Computed properties of Sr2Mo2NO5 (P4/mmm)

The starting structure is a calculated one from the Open Quantum Materials Database.

How was it computed?
The geometry is from r2SCAN (our DFT code, 500 eV cutoff) under symmetry constraints. Values from the hybrid HSE06 (our DFT code) and PBEsol (our DFT code) follow a separate relaxation.

Computing times, on virtual CPUs of a shared AMD EPYC server
Method | k-points | One run
r2SCAN (our DFT code) | 9×9×4 | 52 s on 1 CPU
r2SCAN (VASP) | 9×9×4 | not given
PBEsol (our DFT code) | 9×9×4 | 28 s on 1 CPU
r2SCAN+rVV10 (our DFT code) | 9×9×4 | 32 s on 1 CPU
HSE06 (our DFT code) | 9×9×4 | 55 s on 6 CPUs
PBEsol+DMFT (w2dynamics) | 10×10×4 | not given
One run is the wall time to compute the 10-atom cell from scratch, at fixed geometry with those k-points, plus any analysis of its bands, orbitals and charges, which differs between methods. DMFT's k-points and times are for primitive cells, which can have fewer atoms, and one run covers its bands and all the iterations of its loop.

A machine-learned potential finds that this structure, once disturbed, distorts and gains at least 28 meV per atom. HSE06 tends to make a metal's bands too wide and its moments too large, so a GGA is often nearer to measurement. The density of states is a broadened average over interpolated bands, and can be 20% or more from the value at the Fermi level itself.

Where are the atoms?
data_Sr2Mo2NO5
_symmetry_space_group_name_H-M 'P4/mmm'
_symmetry_Int_Tables_number 123
_cell_length_a 3.959
_cell_length_b 3.959
_cell_length_c 7.966
_cell_angle_alpha 90
_cell_angle_beta 90
_cell_angle_gamma 90
loop_
_atom_site_label
_atom_site_fract_x
_atom_site_fract_y
_atom_site_fract_z
N1 0.5 0.5 0.5
O1 0.5 0.5 0
O2 0 0.5 0.2497
Sr1 0 0 0
Sr2 0 0 0.5
Mo1 0.5 0.5 0.261

What does the calculation predict?
Property | Method and value
Formation energy (eV/atom) | r2SCAN gives −2.404, HSE06 gives −2.148, PBEsol gives −2.294
Volume per atom (Å³) | r2SCAN gives 12.48, HSE06 gives 12.31, PBEsol gives 12.30
Bulk modulus (GPa) | PBEsol gives 204
Density of states at E_F (states/eV per atom) | r2SCAN gives 0.24, HSE06 gives 0.19, PBEsol gives 0.24

It has no band gap in r2SCAN, and the states at the Fermi level are mainly Mo d. It has none in HSE06 either. The machine-learned potential MACE-MPA-0 disagrees on the bulk modulus, giving 147 GPa. Dynamical mean-field theory (PBEsol+DMFT in w2dynamics; U = 3.7 eV and J = 0.53 eV on Mo d; a static U of 6 eV on N p and 8 eV on O p) describes the paramagnet at 600 K. Such results depend on U and J, and some true Mott insulators stay metals. The paramagnet is a Fermi liquid. It has a mass enhancement of 1.3 and no large unscreened d moment.

What is known of its stability?
At 0 K, PBEsol finds no imaginary vibration at the zone centre, though the machine-learned potential MACE-MPA-0 finds it unstable, with imaginary vibration in a supercell of 40 atoms (down to 246i cm⁻¹).